Relaxed structures: AgReO4

One point defect at a time was put into AgReO4: O vacancy; Ag vacancy. The perfect cell has 48 atoms. Its lattice was held, and the atoms relaxed.

A neutral Ag vacancy in AgReO4 (I41/a), 48-atom cell, spin-polarized, relaxed in r2SCAN:
{"group": "I-4", "cell": {"a": 7.591, "c": 23.158}, "sites": [["Ag", "2b", 0, 0, 0.5], ["Ag", "2c", 0, 0.5, 0.25], ["Ag", "2d", 0, 0.5, 0.75], ["Ag", "8g", 0.2407, 0.2424, 0.121], ["O", "8g", 0.0465, 0.8181, 0.7923], ["O", "8g", 0.0472, 0.8158, 0.2925], ["O", "8g", 0.0486, 0.3232, 0.042], ["O", "8g", 0.0513, 0.3134, 0.543], ["O", "8g", 0.0637, 0.7008, 0.1671], ["O", "8g", 0.0639, 0.1984, 0.4162], ["O", "8g", 0.0661, 0.708, 0.6703], ["O", "8g", 0.0717, 0.2125, 0.9152], ["Re", "4e", 0, 0, 0.2506], ["Re", "4f", 0, 0.5, 0.5016], ["Re", "8g", 0.2455, 0.2473, 0.3733]]}

A neutral Ag vacancy in AgReO4 (I41/a), 48-atom cell, spin-polarized, relaxed in PBE:
{"group": "I-4", "cell": {"a": 7.899, "c": 23.172}, "sites": [["Ag", "2b", 0, 0, 0.5], ["Ag", "2c", 0, 0.5, 0.25], ["Ag", "2d", 0, 0.5, 0.75], ["Ag", "8g", 0.2137, 0.2268, 0.1179], ["O", "8g", 0.0502, 0.8247, 0.2892], ["O", "8g", 0.0505, 0.8255, 0.7969], ["O", "8g", 0.0572, 0.3313, 0.0401], ["O", "8g", 0.06, 0.3249, 0.5461], ["O", "8g", 0.0683, 0.1887, 0.416], ["O", "8g", 0.0703, 0.6904, 0.1666], ["O", "8g", 0.0764, 0.7083, 0.6737], ["O", "8g", 0.0862, 0.2126, 0.9154], ["Re", "4e", 0, 0, 0.2468], ["Re", "4f", 0, 0.5, 0.504], ["Re", "8g", 0.2398, 0.2441, 0.3723]]}
